Relaxed structures: ZrCo2

In ZrCo2, the spins of the Co atoms were started parallel, alternating in sign from one plane of Co to the next, or absent. The atoms, the lattice and the sizes of the moments relaxed in each state.

ZrCo2 (Fd-3m), spins ferromagnetic, relaxed in PBE (VASP):
{"group": "Fd-3m", "origin": 2, "cell": {"a": 6.891}, "sites": [["Co", "16c", 0, 0, 0], ["Zr", "8b", 0.125, 0.125, 0.625]]}

ZrCo2 (Fd-3m), spins alternating (001) planes, relaxed in PBE (VASP):
{"group": "Fd-3m", "origin": 2, "cell": {"a": 6.89}, "sites": [["Co", "16d", 0, 0, 0.5], ["Zr", "8a", 0.125, 0.125, 0.125]]}

ZrCo2 (Fd-3m), no spin, relaxed in PBE (VASP):
{"group": "Fd-3m", "origin": 2, "cell": {"a": 6.89}, "sites": [["Co", "16c", 0, 0, 0], ["Zr", "8b", 0.125, 0.125, 0.625]]}
